Tetragonal Cs2PdHgI6 from first principles

This crystal was modelled from Cs2PdHgCl6 (I4/mmm) by replacing Cl by I.

Structure relaxed by PBE in our DFT code. Also run on that structure: the hybrid HSE06@PBE (GPAW) and revTPSS (VASP). Relaxed separately: the machine-learned potential SevenNet-0.

Computing times, on virtual CPUs of a shared Intel Xeon (Granite Rapids) server
Method | k-points | One run
PBE (our DFT code) | 4×4×4 | 92 s on 1 CPU
revTPSS (VASP) | 4×4×4 | not given
HSE06@PBE (GPAW) | 2×2×2 | not given
SevenNet-0 | n/a | under 1 s on 1 CPU
One run is the wall time to compute the 10-atom cell from scratch, at fixed geometry with those k-points, plus any analysis of its bands, orbitals and charges, which differs between methods.

The HSE06@PBE k-mesh misses a band edge, which was reached by a step of 0.38 eV along the PBE bands. Spin-orbit coupling is left out of the properties listed below, though the crystal holds Hg and I. The formation energy's elemental references include the I2 molecule.

data_Cs2PdHgI6
_symmetry_space_group_name_H-M 'I4/mmm'
_symmetry_Int_Tables_number 139
_cell_length_a 8.673
_cell_length_b 8.673
_cell_length_c 11.934
_cell_angle_alpha 90
_cell_angle_beta 90
_cell_angle_gamma 90
loop_
_atom_site_label
_atom_site_fract_x
_atom_site_fract_y
_atom_site_fract_z
I1 0 0 0.2745
I2 0.2176 0.2176 0
Pd1 0 0 0
Cs1 0 0.5 0.25
Hg1 0 0 0.5

Hg has 6 I at 2.69 to 3.46 Å; Pd has 6 I at 2.67 to 3.28 Å.

At 0 K, PBE finds almost no stiffness against one strain.

Property | Method and value
Band gap (eV) | PBE gives 0.95, HSE06@PBE gives 1.59, revTPSS gives 1.08
Formation energy (eV/atom) | PBE gives −0.918, SevenNet-0 gives −0.929
Volume per atom (Å³) | PBE gives 44.89, SevenNet-0 gives 45.30
Harmonic-mean electron mass (m_e) | PBE gives 0.483

In PBE the gap is indirect; the valence edge is mainly I p; the conduction edge is mainly I p. Local-orbital PW91 in the program SIESTA disagrees on the harmonic-mean electron mass, giving 0.327 m_e.